Relaxed structures: Rh6CoPt2

The outermost plane of Rh on both faces of a (100) film of Rh6CoPt2 was replaced by Cu, Ru or Ir. The film has 18 atoms in its cell. They relaxed, at the in-plane lattice that an earlier step gave it.

A (100) film of Rh6CoPt2, about 11 Å thick (on the ordered crystal's own axes), spin-polarized, relaxed in PBEsol:
18
Lattice="3.7865 0 0 0 5.9827 0 0 0 23.1711" pbc="T T F"
Rh 1.893 2.903 6.653
Rh 0 1.217 7.214
Rh 1.893 5.422 7.689
Pt 0 3.588 8.272
Co 1.893 1.775 8.903
Pt 0 0.02 9.495
Rh 1.893 4.143 10.103
Rh 0 2.39 10.698
Rh 1.893 0.618 11.278
Rh 0 4.761 11.893
Rh 1.893 2.989 12.473
Rh 0 1.236 13.068
Pt 1.893 5.359 13.676
Co 0 3.603 14.268
Pt 1.893 1.791 14.899
Rh 0 5.939 15.482
Rh 1.893 4.161 15.957
Rh 0 2.476 16.518

A (100) film of Rh6CoPt2, about 11 Å thick (on the ordered crystal's own axes), spin-polarized, relaxed in r2SCAN (doubtful):
18
Lattice="3.7865 0 0 0 5.9827 0 0 0 23.1711" pbc="T T F"
Rh 1.893 2.921 6.56
Rh 0 1.208 7.148
Rh 1.893 5.434 7.608
Pt 0 3.586 8.242
Co 1.893 1.798 8.834
Pt 0 0.019 9.46
Rh 1.893 4.14 10.091
Rh 0 2.394 10.678
Rh 1.893 0.624 11.273
Rh 0 4.755 11.898
Rh 1.893 2.985 12.494
Rh 0 1.239 13.08
Pt 1.893 5.36 13.711
Co 0 3.581 14.337
Pt 1.893 1.793 14.929
Rh 0 5.927 15.564
Rh 1.893 4.171 16.023
Rh 0 2.458 16.611

A (100) film of Rh6CoPt2, about 11 Å thick (on the ordered crystal's own axes), with Cu for the outermost Rh, spin-polarized, relaxed in PBEsol:
18
Lattice="3.7865 0 0 0 5.9827 0 0 0 22.8659" pbc="T T F"
Cu 1.893 2.921 6.586
Rh 0 1.213 7.083
Rh 1.893 5.449 7.588
Pt 0 3.592 8.089
Co 1.893 1.769 8.78
Pt 0 0.008 9.357
Rh 1.893 4.137 9.952
Rh 0 2.394 10.535
Rh 1.893 0.629 11.127
Rh 0 4.75 11.739
Rh 1.893 2.985 12.33
Rh 0 1.242 12.914
Pt 1.893 5.371 13.509
Co 0 3.61 14.085
Pt 1.893 1.787 14.777
Rh 0 5.913 15.278
Rh 1.893 4.166 15.783
Cu 0 2.457 16.28

A (100) film of Rh6CoPt2, about 11 Å thick (on the ordered crystal's own axes), with Cu for the outermost Rh, spin-polarized, relaxed in r2SCAN (doubtful):
18
Lattice="3.7865 0 0 0 5.9827 0 0 0 22.8659" pbc="T T F"
Cu 1.893 2.934 6.511
Rh 0 1.211 7.001
Rh 1.893 5.448 7.505
Pt 0 3.599 8.028
Co 1.893 1.759 8.748
Pt 0 0.012 9.315
Rh 1.893 4.129 9.926
Rh 0 2.396 10.506
Rh 1.893 0.626 11.13
Rh 0 4.753 11.736
Rh 1.893 2.983 12.36
Rh 0 1.25 12.94
Pt 1.893 5.367 13.551
Co 0 3.62 14.118
Pt 1.893 1.78 14.838
Rh 0 5.913 15.361
Rh 1.893 4.168 15.865
Cu 0 2.445 16.355

A (100) film of Rh6CoPt2, about 11 Å thick (on the ordered crystal's own axes), with Ru for the outermost Rh, spin-polarized, relaxed in PBEsol:
18
Lattice="3.7865 0 0 0 5.9827 0 0 0 22.8659" pbc="T T F"
Ru 1.893 2.881 6.543
Rh 0 1.247 7.047
Rh 1.893 5.384 7.515
Pt 0 3.597 8.113
Co 1.893 1.783 8.756
Pt 0 0.023 9.332
Rh 1.893 4.15 9.961
Rh 0 2.393 10.548
Rh 1.893 0.615 11.12
Rh 0 4.764 11.746
Rh 1.893 2.986 12.318
Rh 0 1.229 12.905
Pt 1.893 5.356 13.534
Co 0 3.596 14.11
Pt 1.893 1.782 14.753
Rh 0 5.977 15.351
Rh 1.893 4.131 15.818
Ru 0 2.498 16.323

A (100) film of Rh6CoPt2, about 11 Å thick (on the ordered crystal's own axes), with Ru for the outermost Rh, spin-polarized, relaxed in r2SCAN (doubtful):
18
Lattice="3.7865 0 0 0 5.9827 0 0 0 22.8659" pbc="T T F"
Ru 1.893 2.885 6.421
Rh 0 1.221 6.99
Rh 1.893 5.411 7.459
Pt 0 3.596 8.065
Co 1.893 1.81 8.698
Pt 0 0.013 9.307
Rh 1.893 4.144 9.953
Rh 0 2.399 10.521
Rh 1.893 0.62 11.114
Rh 0 4.759 11.752
Rh 1.893 2.98 12.345
Rh 0 1.235 12.913
Pt 1.893 5.366 13.559
Co 0 3.569 14.168
Pt 1.893 1.783 14.801
Rh 0 5.95 15.407
Rh 1.893 4.158 15.876
Ru 0 2.494 16.445

A (100) film of Rh6CoPt2, about 11 Å thick (on the ordered crystal's own axes), with Ir for the outermost Rh, spin-polarized, relaxed in PBEsol:
18
Lattice="3.7865 0 0 0 5.9827 0 0 0 22.8659" pbc="T T F"
Ir 1.893 2.894 6.541
Rh 0 1.228 7.026
Rh 1.893 5.388 7.495
Pt 0 3.59 8.135
Co 1.893 1.761 8.76
Pt 0 0.023 9.326
Rh 1.893 4.15 9.955
Rh 0 2.388 10.552
Rh 1.893 0.613 11.118
Rh 0 4.766 11.748
Rh 1.893 2.991 12.314
Rh 0 1.229 12.911
Pt 1.893 5.356 13.539
Co 0 3.618 14.106
Pt 1.893 1.789 14.731
Rh 0 5.974 15.371
Rh 1.893 4.151 15.84
Ir 0 2.485 16.325

A (100) film of Rh6CoPt2, about 11 Å thick (on the ordered crystal's own axes), with Ir for the outermost Rh, spin-polarized, relaxed in r2SCAN (doubtful):
18
Lattice="3.7865 0 0 0 5.9827 0 0 0 22.8659" pbc="T T F"
Ir 1.893 2.905 6.451
Rh 0 1.221 6.969
Rh 1.893 5.402 7.416
Pt 0 3.585 8.1
Co 1.893 1.784 8.7
Pt 0 0.021 9.29
Rh 1.893 4.145 9.942
Rh 0 2.392 10.529
Rh 1.893 0.62 11.114
Rh 0 4.759 11.752
Rh 1.893 2.987 12.337
Rh 0 1.234 12.924
Pt 1.893 5.358 13.576
Co 0 3.595 14.166
Pt 1.893 1.794 14.766
Rh 0 5.96 15.45
Rh 1.893 4.158 15.897
Ir 0 2.474 16.415
